Relaxed structures: YSc2InN4

In YSc2InN4, a fraction x of the Sc atoms was replaced by Al. Every composition used one cell of 8 atoms with 2 of these sites, and the atoms and the lattice relaxed.

YSc2InN4 (P2/m), relaxed in HSE06 (VASP):
{"group": "P2/m", "cell": {"a": 5.644, "b": 3.284, "c": 5.702, "beta": 109.74}, "sites": [["In", "1f", 0, 0.5, 0.5], ["N", "2m", 0.2517, 0, 0.7625], ["N", "2n", 0.2476, 0.5, 0.2327], ["Sc", "1a", 0, 0, 0], ["Sc", "1e", 0.5, 0.5, 0], ["Y", "1g", 0.5, 0, 0.5]]}

YSc2InN4 (P2/m), relaxed in r2SCAN+rVV10 (VASP):
{"group": "P2/m", "cell": {"a": 5.653, "b": 3.29, "c": 5.713, "beta": 109.78}, "sites": [["In", "1f", 0, 0.5, 0.5], ["N", "2m", 0.2518, 0, 0.7631], ["N", "2n", 0.2475, 0.5, 0.2322], ["Sc", "1a", 0, 0, 0], ["Sc", "1e", 0.5, 0.5, 0], ["Y", "1g", 0.5, 0, 0.5]]}

YSc2InN4 (P2/m), relaxed in WC (SIESTA):
{"group": "P2/m", "cell": {"a": 5.638, "b": 3.285, "c": 5.707, "beta": 109.8}, "sites": [["In", "1f", 0, 0.5, 0.5], ["N", "2m", 0.2544, 0, 0.7663], ["N", "2n", 0.2485, 0.5, 0.2302], ["Sc", "1a", 0, 0, 0], ["Sc", "1e", 0.5, 0.5, 0], ["Y", "1g", 0.5, 0, 0.5]]}

YScAlInN4 (P2/m), relaxed in HSE06 (VASP):
{"group": "P2/m", "cell": {"a": 5.442, "b": 3.233, "c": 5.587, "beta": 109.33}, "sites": [["Al", "1a", 0, 0, 0], ["In", "1f", 0, 0.5, 0.5], ["N", "2m", 0.2425, 0, 0.7716], ["N", "2n", 0.2343, 0.5, 0.2258], ["Sc", "1e", 0.5, 0.5, 0], ["Y", "1g", 0.5, 0, 0.5]]}

YScAlInN4 (P2/m), relaxed in PBEsol (VASP):
{"group": "P2/m", "cell": {"a": 5.423, "b": 3.233, "c": 5.591, "beta": 109.42}, "sites": [["Al", "1a", 0, 0, 0], ["In", "1f", 0, 0.5, 0.5], ["N", "2m", 0.2435, 0, 0.7731], ["N", "2n", 0.2351, 0.5, 0.2247], ["Sc", "1e", 0.5, 0.5, 0], ["Y", "1g", 0.5, 0, 0.5]]}

YScAlInN4 (P2/m), relaxed in r2SCAN+rVV10 (VASP):
{"group": "P2/m", "cell": {"a": 5.449, "b": 3.238, "c": 5.6, "beta": 109.34}, "sites": [["Al", "1a", 0, 0, 0], ["In", "1f", 0, 0.5, 0.5], ["N", "2m", 0.242, 0, 0.7726], ["N", "2n", 0.2335, 0.5, 0.2246], ["Sc", "1e", 0.5, 0.5, 0], ["Y", "1g", 0.5, 0, 0.5]]}

YScAlInN4 (P2/m), relaxed in WC (SIESTA):
{"group": "P2/m", "cell": {"a": 5.442, "b": 3.244, "c": 5.615, "beta": 109.46}, "sites": [["Al", "1a", 0, 0, 0], ["In", "1f", 0, 0.5, 0.5], ["N", "2m", 0.2455, 0, 0.774], ["N", "2n", 0.236, 0.5, 0.2243], ["Sc", "1e", 0.5, 0.5, 0], ["Y", "1g", 0.5, 0, 0.5]]}

YAl2InN4 (P2/m), relaxed in HSE06 (VASP):
{"group": "P2/m", "cell": {"a": 5.346, "b": 3.141, "c": 5.429, "beta": 108.73}, "sites": [["Al", "1a", 0, 0, 0], ["Al", "1e", 0.5, 0.5, 0], ["In", "1f", 0, 0.5, 0.5], ["N", "2m", 0.2554, 0, 0.7871], ["N", "2n", 0.2363, 0.5, 0.2178], ["Y", "1g", 0.5, 0, 0.5]]}

YAl2InN4 (P2/m), relaxed in r2SCAN+rVV10 (VASP):
{"group": "P2/m", "cell": {"a": 5.35, "b": 3.142, "c": 5.448, "beta": 108.72}, "sites": [["Al", "1a", 0, 0, 0], ["Al", "1e", 0.5, 0.5, 0], ["In", "1f", 0, 0.5, 0.5], ["N", "2m", 0.256, 0, 0.7885], ["N", "2n", 0.2358, 0.5, 0.216], ["Y", "1g", 0.5, 0, 0.5]]}

YAl2InN4 (P2/m), relaxed in WC (SIESTA):
{"group": "P2/m", "cell": {"a": 5.372, "b": 3.16, "c": 5.469, "beta": 108.8}, "sites": [["Al", "1a", 0, 0, 0], ["Al", "1e", 0.5, 0.5, 0], ["In", "1f", 0, 0.5, 0.5], ["N", "2m", 0.2571, 0, 0.7891], ["N", "2n", 0.2371, 0.5, 0.2174], ["Y", "1g", 0.5, 0, 0.5]]}
